Relaxed structures: Co5Te6

In Co5Te6, a fraction x of the Co atoms was replaced by Mn. Every composition used one cell of 11 atoms with 5 of these sites, and the atoms and the lattice relaxed.

Co5Te6 (R-3), relaxed in PBEsol (our DFT code):
{"group": "R-3", "cell": {"a": 6.639, "c": 15.618}, "sites": [["Co", "3a", 0, 0, 0], ["Co", "6c", 0, 0, 0.1668], ["Co", "6c", 0, 0, 0.339], ["Te", "18f", 0.001, 0.3298, 0.7479]]}

Co5Te6 (R-3), relaxed in HSE06 (our DFT code) (doubtful: a missing or small moment may come from starting with too little spin, or none):
{"group": "R-3", "cell": {"a": 6.572, "c": 16.452}, "sites": [["Co", "3a", 0, 0, 0], ["Co", "6c", 0, 0, 0.166], ["Co", "6c", 0, 0, 0.3413], ["Te", "18f", 0.0032, 0.6758, 0.7476]]}

Co5Te6 (R-3), relaxed in LDA (CP2K):
{"group": "R-3", "cell": {"a": 6.634, "c": 15.714}, "sites": [["Co", "3a", 0, 0, 0], ["Co", "6c", 0, 0, 0.1665], ["Co", "6c", 0, 0, 0.338], ["Te", "18f", 0.0004, 0.3299, 0.7482]]}

MnCo4Te6 (R-3), spin-polarized, not the ground state, relaxed in r2SCAN (our DFT code) (doubtful):
{"group": "R-3", "cell": {"a": 6.775, "c": 17.123}, "sites": [["Co", "6c", 0, 0, 0.1503], ["Co", "6c", 0, 0, 0.3446], ["Mn", "3a", 0, 0, 0], ["Te", "18f", 0.0137, 0.317, 0.2499]]}

MnCo4Te6 (R-3), spin-polarized, not the ground state, relaxed in HSE06 (our DFT code) (doubtful):
{"group": "R-3", "cell": {"a": 6.972, "c": 16.603}, "sites": [["Co", "6c", 0, 0, 0.1623], ["Co", "6c", 0, 0, 0.3365], ["Mn", "3a", 0, 0, 0], ["Te", "18f", 0.0002, 0.6539, 0.9161]]}

Mn3Co2Te6 (R-3), spin-polarized, relaxed in r2SCAN (our DFT code) (doubtful):
{"group": "R-3", "cell": {"a": 7.121, "c": 17.246}, "sites": [["Co", "6c", 0, 0, 0.164], ["Mn", "3a", 0, 0, 0], ["Mn", "6c", 0, 0, 0.3373], ["Te", "18f", 0.0029, 0.3293, 0.7548]]}

Mn3Co2Te6 (R-3), spin-polarized, relaxed in HSE06 (our DFT code) (doubtful):
{"group": "R-3", "cell": {"a": 7.181, "c": 17.342}, "sites": [["Co", "6c", 0, 0, 0.1653], ["Mn", "3a", 0, 0, 0], ["Mn", "6c", 0, 0, 0.338], ["Te", "18f", 0.003, 0.3301, 0.7549]]}

Mn4CoTe6 (R-3), spin-polarized, relaxed in r2SCAN (our DFT code) (doubtful):
{"group": "R-3", "cell": {"a": 7.173, "c": 18.343}, "sites": [["Co", "3a", 0, 0, 0], ["Mn", "6c", 0, 0, 0.1627], ["Mn", "6c", 0, 0, 0.3409], ["Te", "18f", 0.0003, 0.658, 0.5858]]}

Mn4CoTe6 (R-3), spin-polarized, relaxed in HSE06 (our DFT code) (doubtful):
{"group": "R-3", "cell": {"a": 7.251, "c": 18.359}, "sites": [["Co", "3a", 0, 0, 0], ["Mn", "6c", 0, 0, 0.1637], ["Mn", "6c", 0, 0, 0.3437], ["Te", "18f", 0.0004, 0.6555, 0.5862]]}

Mn5Te6 (R-3), spin-polarized, relaxed in r2SCAN (our DFT code) (doubtful):
{"group": "R-3", "cell": {"a": 7.114, "c": 19.715}, "sites": [["Mn", "3a", 0, 0, 0], ["Mn", "6c", 0, 0, 0.1662], ["Mn", "6c", 0, 0, 0.3404], ["Te", "18f", 0.004, 0.6757, 0.7489]]}

Mn5Te6 (R-3), spin-polarized, relaxed in HSE06 (our DFT code) (doubtful):
{"group": "R-3", "cell": {"a": 7.133, "c": 19.908}, "sites": [["Mn", "3a", 0, 0, 0], ["Mn", "6c", 0, 0, 0.1658], ["Mn", "6c", 0, 0, 0.3411], ["Te", "18f", 0.004, 0.3269, 0.7488]]}

Mn5Te6 (R-3), spin-polarized, relaxed in LDA (CP2K):
{"group": "R-3", "cell": {"a": 6.944, "c": 17.11}, "sites": [["Mn", "3a", 0, 0, 0], ["Mn", "6c", 0, 0, 0.1662], ["Mn", "6c", 0, 0, 0.329], ["Te", "18f", 0.0012, 0.3252, 0.5819]]}
